Relaxed structures: CdTe

Hydrostatic pressure was applied to CdTe. The atoms and the lattice relaxed at each pressure.

CdTe (F-43m), at 1.5 GPa, relaxed in r2SCAN (VASP):
{"group": "F-43m", "cell": {"a": 6.484}, "sites": [["Cd", "4a", 0, 0, 0], ["Te", "4c", 0.25, 0.25, 0.25]]}

CdTe (F-43m), at 1.5 GPa, relaxed in PBE (Quantum ESPRESSO):
{"group": "F-43m", "cell": {"a": 6.53}, "sites": [["Cd", "4a", 0, 0, 0], ["Te", "4c", 0.25, 0.25, 0.25]]}

CdTe (F-43m), at 1.5 GPa, relaxed in LAK (VASP):
{"group": "F-43m", "cell": {"a": 6.608}, "sites": [["Cd", "4a", 0, 0, 0], ["Te", "4c", 0.25, 0.25, 0.25]]}

CdTe (F-43m), at 3 GPa, relaxed in r2SCAN (VASP):
{"group": "F-43m", "cell": {"a": 6.421}, "sites": [["Cd", "4a", 0, 0, 0], ["Te", "4c", 0.25, 0.25, 0.25]]}

CdTe (F-43m), at 3 GPa, relaxed in LAK (VASP):
{"group": "F-43m", "cell": {"a": 6.54}, "sites": [["Cd", "4a", 0, 0, 0], ["Te", "4c", 0.25, 0.25, 0.25]]}

CdTe (F-43m), at 4.5 GPa, relaxed in r2SCAN (VASP):
{"group": "F-43m", "cell": {"a": 6.365}, "sites": [["Cd", "4a", 0, 0, 0], ["Te", "4c", 0.25, 0.25, 0.25]]}

CdTe (F-43m), at 4.5 GPa, relaxed in PBEsol (VASP):
{"group": "F-43m", "cell": {"a": 6.306}, "sites": [["Cd", "4a", 0, 0, 0], ["Te", "4c", 0.25, 0.25, 0.25]]}

CdTe (F-43m), at 4.5 GPa, relaxed in PBE (Quantum ESPRESSO):
{"group": "F-43m", "cell": {"a": 6.399}, "sites": [["Cd", "4a", 0, 0, 0], ["Te", "4c", 0.25, 0.25, 0.25]]}

CdTe (F-43m), at 4.5 GPa, relaxed in LAK (VASP):
{"group": "F-43m", "cell": {"a": 6.48}, "sites": [["Cd", "4a", 0, 0, 0], ["Te", "4c", 0.25, 0.25, 0.25]]}
